Pb3Zn2SeTe4 (R3m)

Pb3Zn2SeTe4 was derived from Pb3Sn2SeTe4 (R3m; itself made from PbTe by substitution) by replacing Sn by Zn.

How was it computed?
The geometry is from PBEsol (our DFT code, 420 eV cutoff) under symmetry constraints. Single-point runs followed with the hybrid HSE06 (our DFT code). Values from the machine-learned potential PET-OMAD-S follow a separate relaxation.

Computing times, on virtual CPUs of a shared AMD EPYC server
Method | k-points | One run
PBEsol (our DFT code) | 8×8×8 | 3.2 min on 1 CPU
r2SCAN (VASP) | 8×8×8 | not given
HSE06 (our DFT code) | 8×8×8 | 2 min on 16 CPUs
PET-OMAD-S | n/a | under 1 s on 1 CPU
One run is the wall time to compute the 10-atom cell from scratch, at fixed geometry with those k-points, plus any analysis of its bands, orbitals and charges, which differs between methods.

A machine-learned potential finds that this structure, once disturbed, distorts and gains at least 105 meV per atom. HSE06 tends to make a metal's bands too wide and its moments too large, so a GGA is often nearer to measurement. The density of states is a broadened average over interpolated bands, and can be 20% or more from the value at the Fermi level itself.

What does the calculation predict?
Formation energy (eV/atom): PBEsol gives −0.293, PET-OMAD-S gives −0.298
Volume per atom (Å³): PBEsol gives 27.80, PET-OMAD-S gives 27.80
Density of states at E_F (states/eV per atom): PBEsol gives 0.11, HSE06 gives 0.04
Highest phonon at Γ (cm⁻¹): PBEsol gives 141, PET-OMAD-S gives 140

It has no band gap in PBEsol. It has none in HSE06 either.

What is known of its stability?
At 0 K, PBEsol finds it unstable, with imaginary vibration at the zone centre (down to 40i cm⁻¹).

Where are the atoms?
The crystal is trigonal, R3m (No. 160, hexagonal axes), with a = 4.255 Å, c = 53.198 Å. Its sites are Se 3a (0, 0, 0.8035); Zn 3a (0, 0, 0.9027), 3a (0, 0, 0.2954); Te 3a (0, 0, 0.9899), 3a (0, 0, 0.3990), 3a (0, 0, 0.2086), 3a (0, 0, 0.5993); Pb 3a (0, 0, 0.6946), 3a (0, 0, 0.1034), 3a (0, 0, 0.5036).